Relaxed structures: Li3PO4

The amount of Mn in Li3PO4 was varied, by putting it in place of one Li atom (site 1 of 2) in cells of 32 and 16 atoms. In each cell the atoms and the lattice relaxed.

Mn substituting for Li (site 1 of 2) in Li3PO4 (Pmn21), 8.33% Mn, spin-polarized, relaxed in r2SCAN (VASP):
32
Lattice="0 -5.2263 -4.8402 0 5.2548 -4.8709 6.1861 0.0143 -4.8555" pbc="T T T"
O 4.439 -1.583 -11.66
Li 4.626 -1.675 -9.693
Li 3.079 0.868 -9.663
Li 4.701 3.518 -9.69
O 0 -0.471 -9.215
O 4.916 1.598 -9.203
O 1.279 1.714 -9.154
O 4.907 -3.527 -9.139
O 3.051 -0.907 -8.842
P 3.002 -0.855 -7.303
Li 0 -0.838 -7.264
Li 4.617 1.733 -7.256
P 3.184 4.386 -7.318
Li 1.569 -3.508 -7.241
Li 4.698 -3.452 -7.167
Li 1.488 1.788 -7.183
O 3.151 -4.634 -6.794
O 1.747 -1.598 -6.805
O 3.035 0.606 -6.809
O 1.95 3.643 -6.752
O 4.236 -1.598 -6.736
O 0 0.831 -6.402
P 0 0.869 -4.872
P 0 -4.245 -4.785
Li 1.56 -1.689 -4.837
Li 3.107 0.854 -4.807
Li 1.485 3.503 -4.835
O 0 -0.615 -4.395
O 1.27 1.583 -4.348
O 3.135 -0.921 -3.987
Mn 0 -1.015 -2.276
O 0 1.038 -1.492

Mn substituting for Li (site 1 of 2) in Li3PO4 (Pmn21), 8.33% Mn, spin-polarized, relaxed in PBEsol (VASP):
32
Lattice="0 -5.2333 -4.9138 0 5.2158 -4.8952 6.1773 -0.0088 -4.9045" pbc="T T T"
O 4.409 -1.655 -11.77
Li 4.612 -1.74 -9.809
Li 3.084 0.812 -9.765
Li 4.684 3.484 -9.758
O 0 -0.55 -9.27
O 4.899 1.566 -9.29
O 4.887 -3.579 -9.237
O 1.29 1.645 -9.228
O 3.072 -0.949 -8.921
P 3.027 -0.892 -7.37
P 3.15 4.333 -7.361
Li 1.547 -3.55 -7.342
Li 4.667 -3.48 -7.283
Li 0 -0.85 -7.294
Li 1.51 1.745 -7.274
Li 4.63 1.675 -7.333
O 3.133 -4.647 -6.879
O 1.768 -1.646 -6.865
O 3.044 0.578 -6.87
O 4.288 -1.623 -6.801
O 1.889 3.601 -6.792
O 0 0.885 -6.466
Li 1.565 -1.731 -4.905
Li 3.094 0.821 -4.861
P 0 0.86 -4.918
Li 1.494 3.493 -4.854
P 0 -4.28 -4.833
O 0 -0.657 -4.51
O 1.278 1.574 -4.386
O 3.105 -0.941 -4.016
Mn 0 -0.928 -2.406
O 0 1.007 -1.478

Mn substituting for Li (site 1 of 2) in Li3PO4 (Pmn21), 16.7% Mn, spin-polarized, relaxed in r2SCAN (VASP):
16
Lattice="0 0.0764 4.8624 0 5.2511 0.0812 -6.2071 0 0" pbc="T T T"
Li -3.104 0.845 0.056
P 0 0.869 0.257
O 0 4.507 0.363
O -4.864 1.623 0.596
O -1.343 1.623 0.596
O -3.104 4.33 0.92
Mn 0 4.702 2.435
Li -4.663 1.772 2.548
Li -1.544 1.772 2.548
P -3.104 4.398 2.456
O -3.104 0.594 2.897
O -4.362 3.662 2.98
O -1.845 3.662 2.98
O 0 1.122 3.517
Li -4.638 3.532 4.909
Li -1.569 3.532 4.909

Mn substituting for Li (site 1 of 2) in Li3PO4 (Pmn21), 16.7% Mn, spin-polarized, relaxed in PBEsol (VASP):
16
Lattice="0 0.082 4.8708 0 5.2709 0.0871 -6.2016 0 0" pbc="T T T"
Li -3.101 0.833 0.04
Li -4.634 3.469 0.058
Li -1.568 3.469 0.058
P 0 0.859 0.265
O 0 4.51 0.411
O -4.855 1.624 0.592
O -1.346 1.624 0.592
O -3.101 4.347 0.92
Mn 0 4.759 2.414
P -3.101 4.426 2.467
Li -4.665 1.792 2.555
Li -1.537 1.792 2.555
O -3.101 0.614 2.9
O -4.372 3.688 2.994
O -1.829 3.688 2.994
O 0 1.087 3.517
